Relaxed structures: HfSiO4

Biaxial strain was applied to HfSiO4 in the (100) plane. Positive strain is tensile. Indices refer to the conventional cell of the ordered crystal (Fmmm). The atoms and the rest of the lattice relaxed, so that the only stress is the imposed one.

HfSiO4 (Fmmm), -1.2% biaxial strain in the (100) plane, relaxed in PBEsol (VASP):
{"group": "Fmmm", "cell": {"a": 5.642, "b": 13.364, "c": 14.783}, "sites": [["Hf", "8i", 0, 0, 0.164], ["O", "8d", 0.25, 0, 0.25], ["O", "8e", 0.25, 0.25, 0], ["O", "16m", 0, 0.1192, 0.0905], ["Si", "8h", 0, 0.188, 0]]}

HfSiO4 (Fmmm), +1.2% biaxial strain in the (100) plane, relaxed in PBEsol (VASP):
{"group": "Fmmm", "cell": {"a": 5.494, "b": 13.689, "c": 15.142}, "sites": [["Hf", "8i", 0, 0, 0.1623], ["O", "8d", 0.25, 0, 0.25], ["O", "8e", 0.25, 0.25, 0], ["O", "16m", 0, 0.116, 0.0881], ["Si", "8h", 0, 0.1849, 0]]}

HfSiO4 (Fmmm), +2.4% biaxial strain in the (100) plane, relaxed in PBEsol (VASP):
{"group": "Fmmm", "cell": {"a": 5.425, "b": 13.851, "c": 15.321}, "sites": [["Hf", "8i", 0, 0, 0.1616], ["O", "8d", 0.25, 0, 0.25], ["O", "8e", 0.25, 0.25, 0], ["O", "16m", 0, 0.1146, 0.087], ["Si", "8h", 0, 0.1836, 0]]}

HfSiO4 (Fmmm), +2.4% biaxial strain in the (100) plane, other dimensions held, relaxed in PBEsol (VASP):
{"group": "Fmmm", "cell": {"a": 5.567, "b": 13.851, "c": 15.321}, "sites": [["Hf", "8i", 0, 0, 0.1627], ["O", "8d", 0.25, 0, 0.25], ["O", "8e", 0.25, 0.25, 0], ["O", "16m", 0, 0.1147, 0.0871], ["Si", "8h", 0, 0.1846, 0]]}
